Computed properties of K3PS4 (I-42m)

This crystal was derived from Li3PS4 (I-42m) by replacing Li by K.

Method
We optimised the atoms and lattice with plane-wave PBE in GPAW, keeping the symmetry. We then ran the hybrid HSE06 (VASP) on the result. For comparison we relaxed it with the machine-learned potential PET-MAD-S 1.6+D3(BJ).

Computing times, on virtual CPUs of a shared server
Method | k-points | One run
PBE (GPAW) | 6×6×6 | 4.1 min on 2 CPUs
HSE06 (VASP) | 3×3×3 | not given
PET-MAD-S 1.6+D3(BJ) | n/a | under 1 s on 1 CPU
One run is the wall time to compute the 8-atom cell from scratch, at fixed geometry with those k-points, plus any analysis of its bands, orbitals and charges, which differs between methods.

The formation energy's elemental references include orthorhombic P and the S8 molecule.

Properties
Property | Method and value
Band gap (eV) | PBE gives 2.54, HSE06 gives 3.66
Formation energy (eV/atom) | PBE gives −0.911, PET-MAD-S 1.6+D3(BJ) gives −1.125
Volume per atom (Å³) | PBE gives 34.36, PET-MAD-S 1.6+D3(BJ) gives 32.83
Harmonic-mean electron mass (m_e) | PBE gives 0.506

In PBE the gap is indirect; the valence edge is mainly S p; the conduction edge is mainly S s, P s and S p. Local-orbital BLYP+D3(BJ) in the program SIESTA has no result, as it relaxes the crystal to another structure.

Stability
At 0 K, PET-MAD-S 1.6+D3(BJ) finds it unstable, with imaginary vibration at the zone centre (down to 38i cm⁻¹).

Structure
The crystal is tetragonal (I-42m). Its primitive cell in extended XYZ format, in Å:
8
Lattice="-3.4129 3.4129 5.9002 3.4129 -3.4129 5.9002 3.4129 3.4129 -5.9002" pbc="T T T"
K 0 0 5.9
K 0 3.413 2.95
K 3.413 0 2.95
P 0 0 0
S -2.208 2.208 4.727
S 2.208 -2.208 4.727
S 1.205 1.205 1.174
S 2.208 2.208 7.074

K has 4 S at 3.08 to 3.34 Å; P has 4 S at 2.07 Å.